Computed properties of CaMg5Cu2 (Immm)

The starting structure is a calculated one from the Alexandria database (agm005959050).

The geometry is from r2SCAN (our DFT code, 500 eV cutoff) under symmetry constraints. Values from the hybrid HSE06 (our DFT code), the machine-learned potential PET-OMat-S and the hybrid HSEsol (our DFT code) follow a separate relaxation.

Computing times, on virtual CPUs of a shared AMD EPYC server
Method | k-points | One run
r2SCAN (our DFT code) | 11×11×11 | 1.7 min on 2 CPUs
r2SCAN (our DFT code, second run) | 11×11×11 | 62 s on 2 CPUs
HSEsol (our DFT code) | 9×9×9 | 44 s on 16 CPUs
HSE06 (our DFT code) | 9×9×9 | 49 s on 16 CPUs
PET-OMat-S | n/a | under 1 s on 1 CPU
One run is the wall time to compute the 8-atom cell from scratch, at fixed geometry with those k-points, plus any analysis of its bands, orbitals and charges, which differs between methods.

HSE06 tends to make a metal's bands too wide and its moments too large, so a GGA is often nearer to measurement. HSEsol tends to make a metal's bands too wide and its moments too large, so a GGA is often nearer to measurement. HSEsol is HSE06's screened hybrid on PBEsol in place of PBE. The density of states is a broadened average over interpolated bands, and can be 20% or more from the value at the Fermi level itself.

Property | r2SCAN | HSE06 | PET-OMat-S | HSEsol
Formation energy (eV/atom) | −0.048 | −0.061 | −0.074 | n/a
Volume per atom (Å³) | 21.56 | 22.08 | 21.73 | 21.53
Bulk modulus (GPa) | 44 | n/a | 40 | n/a
Density of states within 0.4 eV of E_F (states/eV per atom) | 0.45 | 0.41 | n/a | 0.40
Shear modulus (GPa) | 20 | n/a | 18 | n/a
Debye temperature from elasticity (K) | 324 | n/a | 302 | n/a

It has no band gap in r2SCAN. It has none in HSEsol or HSE06 either. Local-orbital PBEsol in the program CP2K has no result, as its relaxation didn't settle in 14 steps.

At 0 K, PBEsol in our DFT code finds no imaginary vibration at the zone centre.

The crystal is orthorhombic (Immm). Its primitive cell in POSCAR format:
CaMg5Cu2
1.0
-2.093 4.0821 5.0479
2.093 -4.0821 5.0479
2.093 4.0821 -5.0479
Mg Ca Cu
5 1 2
Direct
0.5 0 0.5
0.5257 0.3391 0.1866
0.4743 0.6609 0.8134
0.1525 0.3391 0.8134
0.8475 0.6609 0.1866
0 0 0
0.2397 0.7397 0.5
0.7603 0.2603 0.5